Relaxed structures: AlSb

One point defect at a time was put into strained AlSb: Sb vacancy; Sb interstitial. The perfect cell has 32 atoms. Its lattice was held, and the atoms relaxed.

AlSb (Cmc21), under +0.5% of biaxial strain in the (11-20) plane, relaxed in PBEsol (VASP):
{"group": "Cmc2_1", "cell": {"a": 4.334, "b": 7.57, "c": 7.196}, "sites": [["Al", "4a", 0, 0.3332, 0.0008], ["Sb", "4a", 0, 0.3344, 0.3743]]}

A neutral Sb vacancy in AlSb (Cmc21), under +0.5% of biaxial strain in the (11-20) plane, 32-atom cell, spin-polarized, relaxed in PBEsol (VASP):
31
Lattice="-7.1964 7.5699 0 -7.1964 -7.5699 0 7.1964 0 8.669" pbc="T T T"
Sb -9.93 -2.527 0.033
Al -10.836 2.467 0.037
Sb -6.323 -4.741 0.056
Al -7.231 -2.06 0.236
Sb -6.367 2.267 0.178
Al -10.962 -1.278 2.167
Al -2.816 -1.271 2.167
Al -7.224 0.277 2.167
Sb -9.856 1.15 2.167
Sb -2.677 1.359 2.167
Al 0.024 1.396 2.167
Sb -6.446 6.332 2.167
Al -7.231 -2.06 4.099
Sb -6.367 2.267 4.156
Al -3.64 -5.102 4.297
Sb -6.323 -4.741 4.279
Al 0.021 -2.692 4.337
Sb -2.734 5.043 4.301
Sb -2.681 -2.597 4.435
Al -3.692 2.513 4.366
Al 0.033 1.377 6.43
Sb -2.678 -6.29 6.502
Sb -6.324 -1.211 6.544
Al -3.632 -1.217 6.545
Sb 0.873 -1.211 6.459
Al 3.564 -1.217 6.458
Sb -2.678 1.28 6.501
Al -7.164 1.377 6.573
Sb 4.516 -2.597 8.568
Al 3.504 2.513 8.637
Al 0.021 4.878 8.667

A neutral Sb interstitial in AlSb (Cmc21), under +0.5% of biaxial strain in the (11-20) plane, 32-atom cell, spin-polarized, relaxed in PBEsol (VASP):
33
Lattice="-7.1964 7.5699 0 -7.1964 -7.5699 0 7.1964 0 8.669" pbc="T T T"
Sb -6.262 -5.023 0.042
Sb -2.688 -2.595 0.041
Al -7.102 -2.494 0.042
Al -10.799 2.471 0.042
Al -3.63 2.518 0.042
Sb -6.304 2.643 0.042
Al -7.201 5.151 0.042
Sb -9.381 -3.105 1.483
Al -3.695 -1.28 2.078
Sb -6.341 -1.146 2.224
Sb -2.756 1.19 2.215
Sb -9.891 1.286 2.239
Al -7.213 1.372 2.213
Al -0.069 1.353 2.208
Sb -6.351 6.404 2.233
Al -10.892 -1.166 2.413
Sb -2.767 -2.497 4.181
Al -3.645 -5.017 4.388
Al -7.281 -2.455 4.37
Al -0.085 -2.455 4.382
Sb -6.334 2.619 4.393
Al -3.646 2.553 4.365
Sb 0.863 2.619 4.36
Sb -2.767 5.072 4.571
Al -3.696 -1.167 6.339
Sb -2.755 -6.38 6.537
Sb -6.351 -1.166 6.519
Sb 0.856 -1.146 6.528
Sb -2.695 1.286 6.514
Al -7.265 1.353 6.545
Al -0.017 1.372 6.54
Al 3.501 -1.28 6.673
Sb -2.184 -3.106 7.269
